Computed properties of Ba2CeCrS6 (P4/mmm)

Ba2CeCrS6 was derived from Ba2CeMoO6 (P4/mmm; itself made from BaCeO3 by substitution) by replacing O by S, then replacing Mo by Cr.

How was it computed?
VASP relaxed the cell in PBEsol, with PBE PAW potentials (S, Cr_pv, Ba_sv, Ce), a 500 eV cutoff, Gaussian smearing of 0.1 eV. That geometry also served for r2SCAN+rVV10 (VASP). A copy was also relaxed with the machine-learned potential PET-OMat-S.

Computing times, on virtual CPUs of a shared server
Method | k-points | One run
PBEsol (VASP) | 7×7×3 | 4.8 min on 8 CPUs
r2SCAN+rVV10 (VASP) | 7×7×3 | 21 min on 4 CPUs
PET-OMat-S | n/a | under 1 s on 1 CPU
One run is the wall time to compute the 10-atom cell from scratch, at fixed geometry with those k-points, plus any analysis of its bands, orbitals and charges, which differs between methods.

A machine-learned potential finds that this structure, once disturbed, distorts and gains at least 100 meV per atom. The formation energy's elemental references include the S8 molecule. The spins were started parallel, and another order may lie lower.

Where are the atoms?
data_Ba2CeCrS6
_symmetry_space_group_name_H-M 'P4/mmm'
_symmetry_Int_Tables_number 123
_cell_length_a 5.062
_cell_length_b 5.062
_cell_length_c 9.723
_cell_angle_alpha 90
_cell_angle_beta 90
_cell_angle_gamma 90
loop_
_atom_site_label
_atom_site_fract_x
_atom_site_fract_y
_atom_site_fract_z
S1 0 0.5 0
S2 0 0 0.2295
S3 0 0.5 0.5
Cr1 0 0 0
Ba1 0.5 0.5 0.2235
Ce1 0 0 0.5

What is known of its stability?
At 0 K, PET-OMat-S finds it unstable, with imaginary vibration at the zone centre (down to 234i cm⁻¹).

What does the calculation predict?
Property | PBEsol | PET-OMat-S | r2SCAN+rVV10
Formation energy (eV/atom) | −1.407 | −1.404 | n/a
Spin moment per atom (μB) | 0.27 | n/a | 0.32
Volume per atom (Å³) | 24.92 | 26.18 | n/a
Bulk modulus (GPa) | n/a | 52 | n/a

It has no band gap in PBEsol, and the states at the Fermi level are mainly Cr d and S p.